Crystal record: YAlPAs (Cc)

YAlPAs was modelled from InAlPAs (Cc; itself made from InAs by substitution) by replacing In by Y.

Method
We optimised the atoms and lattice with plane-wave HSE06 in our DFT code, keeping the symmetry. For comparison we relaxed it with r2SCAN (our DFT code), the machine-learned potential PET-OMat-S and TM (VASP).

Computing times, on virtual CPUs of a shared AMD EPYC server
Method | k-points | One run
HSE06 (our DFT code) | 5×5×4 | 90 s on 2 CPUs
HSE06 (VASP) | 3×3×3 | not given
r2SCAN (our DFT code) | 5×5×4 | 76 s on 1 CPU
TM (VASP) | 5×5×4 | not given
r2SCAN50 (VASP) | 3×3×2 | not given
PET-OMat-S | n/a | under 1 s on 1 CPU
One run is the wall time to compute the 8-atom cell from scratch, at fixed geometry with those k-points, plus any analysis of its bands, orbitals and charges, which differs between methods. Semilocal runs correct the energies, forces and stresses of HSE06 (VASP) for a coarse k-mesh, and a single run's time leaves them out.

The cell's proportions changed by 72% as it relaxed. The formation energy's elemental references include orthorhombic P. TM is Tao and Mo's meta-GGA, which comes from an expansion of the density matrix. TM typically makes a semiconductor's gap 1.0 eV too narrow.

Structure
The crystal is monoclinic (Cc). Its primitive cell in POSCAR format:
YAlPAs
1.0
4.1348 -5.0733 -0.0371
4.1348 5.0733 -0.0371
-4.1892 0 4.2741
Al P As Y
2 2 2 2
Direct
0.61 0.3771 0.2533
0.3771 0.61 0.7533
0.5272 0.3181 0.573
0.3181 0.5272 0.073
0.7573 0.0578 0.077
0.0578 0.7573 0.577
0.0516 0.8009 0.0967
0.8009 0.0516 0.5967

Y has 3 As at 2.80 to 3.01 and 3 P at 2.74 to 2.96 Å; Al has 2 As at 2.48 to 2.49 and 2 P at 2.37 to 2.38 Å.

Properties
Property | HSE06 | r2SCAN | PET-OMat-S | TM
Band gap (eV) | 0.34 | 0.16 | n/a | 0.00
Formation energy (eV/atom) | −1.030 | −1.045 | −0.868 | −0.874
Volume per atom (Å³) | 22.22 | 22.43 | 22.47 | 21.62
Bulk modulus (GPa) | n/a | n/a | 61 | n/a
Shear modulus (GPa) | n/a | n/a | 37 | n/a
Debye temperature from elasticity (K) | n/a | n/a | 351 | n/a

In HSE06 the gap is indirect; the valence edge is mainly As p and P p.

Stability
At 0 K, PBEsol in our DFT code finds no imaginary vibration at the zone centre.